Crystal record: FeMn4Ge3 (P4/mmm)

This crystal was built from FeCo4Ga3 (P4/mmm) by replacing Ga by Ge, then replacing Co by Mn.

Structure relaxed by PBEsol in a DFT program. Relaxed separately: the hybrid HSE06 and the machine-learned potential PET-OMat-S.

Computing times, on virtual CPUs of a shared AMD EPYC server
Method | k-points | One run
PBEsol | 14×14×4 | 89 s on 1 CPU
r2SCAN | 14×14×4 | 45 s on 2 CPUs
HSE06 | 11×11×3 | 36 s on 16 CPUs
HSEsol | 11×11×3 | 32 s on 16 CPUs
PET-OMat-S | n/a | under 1 s on 1 CPU
PBEsol+DMFT (w2dynamics) | 14×14×4 | not given
One run is the wall time to compute the 8-atom cell from scratch, at fixed geometry with those k-points, plus any analysis of its bands, orbitals and charges, which differs between methods. DMFT's k-points and times are for primitive cells, which can have fewer atoms, and one run covers its bands and all the iterations of its loop.

PBEsol: This metal's shear constants change too much with the k-mesh or smearing to give. The formation energy's elemental references include antiferromagnetic fcc Mn. HSE06 tends to make a metal's bands too wide and its moments too large, so a GGA is often nearer to measurement. The density of states is a broadened average over interpolated bands, and can be 20% or more from the value at the Fermi level itself. Bulk FeMn4Ge3 was computed with parallel spins. At its relaxed geometry under PBEsol, the lower of two antiparallel starts ends within 15 meV per magnetic atom, so the true order is left open.

The crystal is tetragonal (P4/mmm). Its primitive cell in POSCAR format:
FeMn4Ge3
1.0
2.9684 0 0
0 2.9684 0
0 0 10.8211
Fe Mn Ge
1 4 3
Direct
0 0 0
0.5 0.5 0.1148
0.5 0.5 0.8852
0.5 0.5 0.3683
0.5 0.5 0.6317
0 0 0.5
0 0 0.2403
0 0 0.7597

Property | Method and value
Formation energy (eV/atom) | PBEsol gives −0.002, PET-OMat-S gives 0.019
Spin moment per atom (μB) | PBEsol gives 0.91, HSE06 gives 2.42
Volume per atom (Å³) | PBEsol gives 11.92, PET-OMat-S gives 12.91
Density of states at E_F (states/eV per atom) | PBEsol gives 0.92, HSE06 gives 0.44

It has no band gap in PBEsol, and the states at the Fermi level are mainly Mn d. It has none in HSE06 or HSEsol either. Dynamical mean-field theory (PBEsol+DMFT in w2dynamics; U = 6.6 eV and J = 0.82 eV on Fe d; U = 6 eV and J = 0.76 eV on Mn d) describes the paramagnet at 600 K. Such results depend on U and J. The paramagnet is a metal whose carriers scatter off the localised d electrons of Fe, so no mass enhancement is given. It has unscreened d moments of up to 1.8 μB.

A sample of this composition has been made, with a cell that fits P63/mcm (quoted by Stroppa et al., 2008).

At 0 K, PET-OMat-S finds almost no stiffness against one strain.